Relaxed structures: SrTiO3

The amount of Ni in SrTiO3 was varied, by putting it in place of one Ti atom in cells of 70, 40 and 20 atoms. In each cell the atoms and the lattice relaxed.

Ni substituting for Ti in SrTiO3 (Pm-3m), 7.14% Ni, relaxed in HSE06 (our DFT code):
{"group": "R-3", "cell": {"a": 14.532, "c": 13.454}, "sites": [["Ni", "3b", 0, 0, 0.5], ["O", "18f", 0.0007, 0.501, 0.2499], ["O", "18f", 0.0221, 0.6174, 0.5844], ["O", "18f", 0.0232, 0.1157, 0.5811], ["O", "18f", 0.0237, 0.1196, 0.0829], ["O", "18f", 0.0247, 0.6198, 0.0843], ["O", "18f", 0.0712, 0.857, 0.75], ["O", "18f", 0.072, 0.8582, 0.2503], ["Sr", "6c", 0, 0, 0.2556], ["Sr", "18f", 0.0462, 0.233, 0.4185], ["Sr", "18f", 0.0479, 0.2382, 0.9166], ["Ti", "3a", 0, 0, 0], ["Ti", "18f", 0.0477, 0.2392, 0.6663], ["Ti", "18f", 0.0481, 0.2374, 0.1678]]}

Ni substituting for Ti in SrTiO3 (Pm-3m), 7.14% Ni, relaxed in PBEsol (our DFT code):
{"group": "R-3", "cell": {"a": 14.516, "c": 13.439}, "sites": [["Ni", "3b", 0, 0, 0.5], ["O", "18f", 0.0006, 0.501, 0.2499], ["O", "18f", 0.022, 0.6174, 0.5843], ["O", "18f", 0.0233, 0.116, 0.5812], ["O", "18f", 0.0233, 0.1194, 0.083], ["O", "18f", 0.0245, 0.6198, 0.0843], ["O", "18f", 0.0714, 0.8572, 0.7499], ["O", "18f", 0.0721, 0.8582, 0.2503], ["Sr", "6c", 0, 0, 0.254], ["Sr", "18f", 0.0467, 0.2343, 0.418], ["Sr", "18f", 0.0478, 0.2384, 0.9166], ["Ti", "3a", 0, 0, 0], ["Ti", "18f", 0.0473, 0.2375, 0.6661], ["Ti", "18f", 0.0478, 0.2381, 0.167]]}

Ni substituting for Ti in SrTiO3 (Pm-3m), 7.14% Ni, relaxed in r2SCAN (our DFT code):
{"group": "R-3", "cell": {"a": 14.576, "c": 13.495}, "sites": [["Ni", "3b", 0, 0, 0.5], ["O", "18f", 0.0007, 0.5009, 0.2499], ["O", "18f", 0.0221, 0.6175, 0.5843], ["O", "18f", 0.0231, 0.1158, 0.5812], ["O", "18f", 0.0236, 0.1195, 0.083], ["O", "18f", 0.0245, 0.6197, 0.0842], ["O", "18f", 0.0712, 0.8571, 0.7499], ["O", "18f", 0.072, 0.8581, 0.2502], ["Sr", "6c", 0, 0, 0.2546], ["Sr", "18f", 0.0466, 0.2339, 0.4182], ["Sr", "18f", 0.0478, 0.2383, 0.9166], ["Ti", "3a", 0, 0, 0], ["Ti", "18f", 0.0475, 0.2383, 0.6662], ["Ti", "18f", 0.048, 0.2377, 0.1674]]}

Ni substituting for Ti in SrTiO3 (Pm-3m), 25% Ni, relaxed in HSE06 (our DFT code):
{"group": "Im-3m", "cell": {"a": 7.703}, "sites": [["Ni", "2a", 0, 0, 0], ["O", "12d", 0, 0.25, 0.5], ["O", "12e", 0, 0, 0.2446], ["Sr", "8c", 0.25, 0.25, 0.25], ["Ti", "6b", 0, 0, 0.5]]}

Ni substituting for Ti in SrTiO3 (Pm-3m), 25% Ni, relaxed in PBEsol (our DFT code):
{"group": "Im-3m", "cell": {"a": 7.698}, "sites": [["Ni", "2a", 0, 0, 0], ["O", "12d", 0, 0.25, 0.5], ["O", "12e", 0, 0, 0.2451], ["Sr", "8c", 0.25, 0.25, 0.25], ["Ti", "6b", 0, 0, 0.5]]}

Ni substituting for Ti in SrTiO3 (Pm-3m), 25% Ni, relaxed in r2SCAN (our DFT code):
{"group": "Im-3m", "cell": {"a": 7.731}, "sites": [["Ni", "2a", 0, 0, 0], ["O", "12d", 0, 0.25, 0.5], ["O", "12e", 0, 0, 0.245], ["Sr", "8c", 0.25, 0.25, 0.25], ["Ti", "6b", 0, 0, 0.5]]}

Ni substituting for Ti in SrTiO3 (Pm-3m), 25% Ni, relaxed in LDA (VASP):
{"group": "Im-3m", "cell": {"a": 7.641}, "sites": [["Ni", "2a", 0, 0, 0], ["O", "12d", 0, 0.25, 0.5], ["O", "12e", 0, 0, 0.2445], ["Sr", "8c", 0.25, 0.25, 0.25], ["Ti", "6b", 0, 0, 0.5]]}
